Relaxed structures: Au3Cu

In Au3Cu, every Au atom was replaced by Li or Al. Each began in the structure of Au3Cu, and the atoms and the lattice relaxed within its symmetry.

Au3Cu (Pm-3m), relaxed in PBE (Quantum ESPRESSO):
{"group": "Pm-3m", "cell": {"a": 4.042}, "sites": [["Au", "3c", 0, 0.5, 0.5], ["Cu", "1a", 0, 0, 0]]}

Li3Cu (Pm-3m), relaxed in PBE (Quantum ESPRESSO):
{"group": "Pm-3m", "cell": {"a": 3.927}, "sites": [["Cu", "1a", 0, 0, 0], ["Li", "3c", 0, 0.5, 0.5]]}

Li3Cu (Pm-3m), relaxed in r2SCAN (VASP):
{"group": "Pm-3m", "cell": {"a": 3.911}, "sites": [["Cu", "1a", 0, 0, 0], ["Li", "3c", 0, 0.5, 0.5]]}

Li3Cu (Pm-3m), relaxed in WC (SIESTA):
{"group": "Pm-3m", "cell": {"a": 3.884}, "sites": [["Cu", "1a", 0, 0, 0], ["Li", "3c", 0, 0.5, 0.5]]}

Al3Cu (Pm-3m), relaxed in PBE (Quantum ESPRESSO):
{"group": "Pm-3m", "cell": {"a": 3.924}, "sites": [["Al", "3c", 0, 0.5, 0.5], ["Cu", "1a", 0, 0, 0]]}

Al3Cu (Pm-3m), relaxed in WC (SIESTA):
{"group": "Pm-3m", "cell": {"a": 3.901}, "sites": [["Al", "3c", 0, 0.5, 0.5], ["Cu", "1a", 0, 0, 0]]}

Li3Cu (Pm-3m), held on the lattice of Au3Cu, relaxed in PBE (Quantum ESPRESSO):
{"group": "Pm-3m", "cell": {"a": 4.042}, "sites": [["Cu", "1a", 0, 0, 0], ["Li", "3c", 0, 0.5, 0.5]]}

Li3Cu (Pm-3m), held on the lattice of Au3Cu, relaxed in PBEsol (VASP):
{"group": "Pm-3m", "cell": {"a": 3.974}, "sites": [["Cu", "1a", 0, 0, 0], ["Li", "3c", 0, 0.5, 0.5]]}

Li3Cu (Pm-3m), held on the lattice of Au3Cu, relaxed in r2SCAN (VASP):
{"group": "Pm-3m", "cell": {"a": 4.013}, "sites": [["Cu", "1a", 0, 0, 0], ["Li", "3c", 0, 0.5, 0.5]]}

Li3Cu (Pm-3m), held on the lattice of Au3Cu, relaxed in WC (SIESTA):
{"group": "Pm-3m", "cell": {"a": 3.999}, "sites": [["Cu", "1a", 0, 0, 0], ["Li", "3c", 0, 0.5, 0.5]]}
